Relaxed structures: Ga3Al2As5

In Ga3Al2As5, one Ga atom in 9 (site 2 of 2) was replaced by Si, Zn or Hg. All runs used one cell of 30 atoms, in which the atoms and the lattice relaxed.

Si substituting for Ga (site 2 of 2) in Ga3Al2As5 (Cm), 1 in 9, relaxed in PBE (GPAW):
30
Lattice="4.1026 0 5.7638 8.1628 0 -5.7337 2.0513 10.1773 2.8819" pbc="T T T"
As 8.206 0 -4.249
Ga 6.11 0 -2.837
Si 10.213 0 -2.847
As 6.143 6.131 -1.452
As 6.117 2.034 -1.388
As 10.233 1.979 -1.421
As 10.199 6.111 -1.439
Al 4.069 2.041 0.026
Al 8.167 2.007 0.011
Ga 4.1 6.109 -0.008
Ga 8.166 6.111 0.018
As 8.195 4.047 1.43
As 4.104 4.068 1.438
As 12.25 4.067 1.443
As 4.05 0 1.491
As 8.182 0 1.456
As 4.101 8.136 1.466
As 8.168 8.144 1.494
As 12.284 8.199 1.461
Ga 2.041 4.06 2.843
Ga 6.142 0 2.911
Ga 6.151 4.068 2.874
Ga 10.218 4.067 2.9
Al 6.121 8.136 2.908
Al 2.078 8.155 2.884
Al 10.218 8.17 2.893
As 6.153 2.041 4.348
As 6.156 6.109 4.32
Ga 4.093 6.117 5.725
Al 4.129 2.023 5.765

Zn substituting for Ga (site 2 of 2) in Ga3Al2As5 (Cm), 1 in 9, relaxed in PBE (GPAW):
30
Lattice="4.0739 0 5.7612 8.1 0 -5.7274 2.037 10.1773 2.8806" pbc="T T T"
As 8.135 0 -4.307
Ga 6.099 0 -2.882
Zn 10.123 0 -2.842
Ga 10.129 4.062 -2.81
Al 10.1 8.16 -2.846
As 6.095 2.03 -1.415
As 10.146 2.016 -1.419
As 6.084 6.114 -1.424
As 10.159 6.127 -1.414
Al 4.057 2.013 0.015
Al 8.134 2.039 0.013
Al 12.137 2.017 0.034
Ga 4.046 6.109 0.023
Ga 8.119 6.108 0.024
Ga 12.166 6.115 0.07
As 4.047 0 1.442
As 8.128 0 1.44
As 4.059 4.056 1.442
As 12.196 4.05 1.467
As 8.121 4.064 1.457
As 4.059 8.149 1.463
As 8.132 8.147 1.466
As 12.183 8.161 1.462
Ga 6.074 0 2.876
Ga 6.083 4.068 2.903
Ga 10.156 4.07 2.905
Al 10.171 8.138 2.893
Al 6.094 8.165 2.895
As 6.096 2.028 4.344
As 6.096 6.122 4.323

Hg substituting for Ga (site 2 of 2) in Ga3Al2As5 (Cm), 1 in 9, relaxed in PBE (GPAW):
30
Lattice="4.0889 0 5.7827 8.1545 0 -5.7661 2.0445 10.2298 2.8913" pbc="T T T"
As 8.061 0 -4.423
Ga 6.113 0 -2.889
Hg 10.19 0 -2.867
Al 10.18 8.175 -2.881
Ga 10.197 4.13 -2.85
As 6.139 2.053 -1.442
As 10.192 2.159 -1.366
As 6.109 6.132 -1.425
As 10.221 6.17 -1.42
Al 4.096 2.049 -0.015
Al 8.158 2.068 0.026
Al 12.225 2.054 0.011
Ga 4.069 6.132 0.024
Ga 8.166 6.132 0.005
Ga 12.242 6.1 0.041
As 4.186 0 1.351
As 8.171 0 1.431
As 8.183 8.176 1.449
As 4.08 4.076 1.452
As 8.154 4.097 1.467
As 12.266 4.06 1.472
As 12.236 8.071 1.526
As 4.082 8.189 1.461
Ga 6.133 0 2.886
Ga 6.113 4.098 2.915
Ga 10.21 4.097 2.896
Al 6.14 8.18 2.876
Al 10.202 8.162 2.918
As 6.124 6.154 4.343
As 6.126 2.041 4.352
